Relaxed structures: HfTi3O8

Biaxial strain was applied to HfTi3O8 in the (001) plane. Positive strain is tensile. Indices refer to the conventional cell of the ordered crystal (Immm). On the tetragonal axes of the simpler crystal in which Ti and Hf aren't told apart, (001) is of the type {110}. The atoms and the rest of the lattice relaxed, so that the only stress is the imposed one.

HfTi3O8 (Immm), +1.2% biaxial strain in the (001) plane, relaxed in r2SCAN (VASP):
{"group": "Immm", "cell": {"a": 6.127, "b": 6.583, "c": 6.639}, "sites": [["Hf", "2b", 0, 0.5, 0.5], ["O", "4g", 0, 0.3079, 0], ["O", "4h", 0, 0.1883, 0.5], ["O", "8m", 0.238, 0, 0.1986], ["Ti", "2a", 0, 0, 0], ["Ti", "4f", 0.2492, 0, 0.5]]}

HfTi3O8 (Immm), +1.2% biaxial strain in the (001) plane, relaxed in PBE (VASP):
{"group": "Immm", "cell": {"a": 6.148, "b": 6.646, "c": 6.702}, "sites": [["Hf", "2b", 0, 0.5, 0.5], ["O", "4g", 0, 0.3088, 0], ["O", "4h", 0, 0.1881, 0.5], ["O", "8m", 0.2374, 0, 0.1982], ["Ti", "2a", 0, 0, 0], ["Ti", "4f", 0.2495, 0, 0.5]]}

HfTi3O8 (Immm), +2.4% biaxial strain in the (001) plane, relaxed in r2SCAN (VASP):
{"group": "Immm", "cell": {"a": 6.2, "b": 6.557, "c": 6.718}, "sites": [["Hf", "2b", 0, 0.5, 0.5], ["O", "4g", 0, 0.3084, 0], ["O", "4h", 0, 0.1873, 0.5], ["O", "8m", 0.2385, 0, 0.1978], ["Ti", "2a", 0, 0, 0], ["Ti", "4f", 0.2491, 0, 0.5]]}

HfTi3O8 (Immm), +2.4% biaxial strain in the (001) plane, relaxed in PBE (VASP):
{"group": "Immm", "cell": {"a": 6.221, "b": 6.62, "c": 6.781}, "sites": [["Hf", "2b", 0, 0.5, 0.5], ["O", "4g", 0, 0.3093, 0], ["O", "4h", 0, 0.1872, 0.5], ["O", "8m", 0.238, 0, 0.1973], ["Ti", "2a", 0, 0, 0], ["Ti", "4f", 0.2494, 0, 0.5]]}

HfTi3O8 (Immm), +3.6% biaxial strain in the (001) plane, relaxed in r2SCAN (VASP):
{"group": "Immm", "cell": {"a": 6.272, "b": 6.531, "c": 6.797}, "sites": [["Hf", "2b", 0, 0.5, 0.5], ["O", "4g", 0, 0.3089, 0], ["O", "4h", 0, 0.1864, 0.5], ["O", "8m", 0.2391, 0, 0.197], ["Ti", "2a", 0, 0, 0], ["Ti", "4f", 0.249, 0, 0.5]]}

HfTi3O8 (Immm), +3.6% biaxial strain in the (001) plane, relaxed in PBE (VASP):
{"group": "Immm", "cell": {"a": 6.294, "b": 6.595, "c": 6.861}, "sites": [["Hf", "2b", 0, 0.5, 0.5], ["O", "4g", 0, 0.3099, 0], ["O", "4h", 0, 0.1862, 0.5], ["O", "8m", 0.2385, 0, 0.1963], ["Ti", "2a", 0, 0, 0], ["Ti", "4f", 0.2493, 0, 0.5]]}

HfTi3O8 (Immm), +3.6% biaxial strain in the (001) plane, other dimensions held, relaxed in r2SCAN (VASP):
{"group": "Immm", "cell": {"a": 6.272, "b": 6.609, "c": 6.797}, "sites": [["Hf", "2b", 0, 0.5, 0.5], ["O", "4g", 0, 0.3097, 0], ["O", "4h", 0, 0.1868, 0.5], ["O", "8m", 0.2387, 0, 0.1964], ["Ti", "2a", 0, 0, 0], ["Ti", "4f", 0.2489, 0, 0.5]]}

HfTi3O8 (Immm), +3.6% biaxial strain in the (001) plane, other dimensions held, relaxed in PBE (VASP):
{"group": "Immm", "cell": {"a": 6.294, "b": 6.672, "c": 6.861}, "sites": [["Hf", "2b", 0, 0.5, 0.5], ["O", "4g", 0, 0.3108, 0], ["O", "4h", 0, 0.1866, 0.5], ["O", "8m", 0.2382, 0, 0.1957], ["Ti", "2a", 0, 0, 0], ["Ti", "4f", 0.2493, 0, 0.5]]}
